NaZrAsO5 (C2/c)

This crystal was modelled from AgZrPO5 (C2/c) by replacing Ag by K, then replacing P by As, then replacing K by Na.

How was it computed?
r2SCAN: meta-GGA DFT, gave the structure
HSE06: hybrid DFT, relaxed for itself
PBEsol: plane-wave DFT, relaxed for itself

Computing times, on virtual CPUs of a shared AMD EPYC server
Method | k-points | One run
r2SCAN | 4×4×4 | 52 s on 1 CPU
PBEsol | 4×4×4 | 29 s on 1 CPU
r2SCAN+rVV10 | 4×4×4 | 22 s on 1 CPU
HSE06 | 3×3×3 | 66 s on 1 CPU
r2SCAN0+SOC | 3×3×3 | 3.1 min on 6 CPUs
One run is the wall time to compute the 16-atom cell from scratch, at fixed geometry with those k-points, plus any analysis of its bands, orbitals and charges, which differs between methods. Semilocal runs correct the energies, forces and stresses of HSE06 and r2SCAN0+SOC for a coarse k-mesh, and a single run's time leaves them out.

The HSE06 k-mesh is coarse, which can put its gap about 0.05 eV off.

Where are the atoms?
The crystal is monoclinic (C2/c). Its primitive cell in fractional coordinates:
a, b, c = 5.722, 5.722, 7.524 Å; α, β, γ = 104.66°, 104.66°, 104.39°
O 0.9242 0.0758 0.75
O 0.0758 0.9242 0.25
O 0.8819 0.3163 0.1237
O 0.1181 0.6837 0.8763
O 0.6837 0.1181 0.3763
O 0.3163 0.8819 0.6237
O 0.743 0.6181 0.4086
O 0.257 0.3819 0.5914
O 0.3819 0.257 0.0914
O 0.6181 0.743 0.9086
As 0.3237 0.6763 0.75
As 0.6763 0.3237 0.25
Zr 0 0 0.5
Zr 0 0 0
Na 0.6748 0.3252 0.75
Na 0.3252 0.6748 0.25

What does the calculation predict?
Band gap (eV): r2SCAN gives 3.86, HSE06 gives 5.10, PBEsol gives 3.09
Formation energy (eV/atom): r2SCAN gives −2.449, HSE06 gives −2.346, PBEsol gives −2.286
Volume per atom (Å³): r2SCAN gives 13.58, HSE06 gives 13.76, PBEsol gives 13.59
Mean static permittivity: r2SCAN gives 17.5, PBEsol gives 19.3
Bulk modulus (GPa): HSE06 gives 67, PBEsol gives 66
Harmonic-mean electron mass (m_e): r2SCAN gives 0.577, HSE06 gives 0.559, PBEsol gives 0.545

In r2SCAN the gap is direct; the valence edge is mainly O p.

What is known of its stability?
At 0 K, r2SCAN finds no imaginary vibration at the zone centre.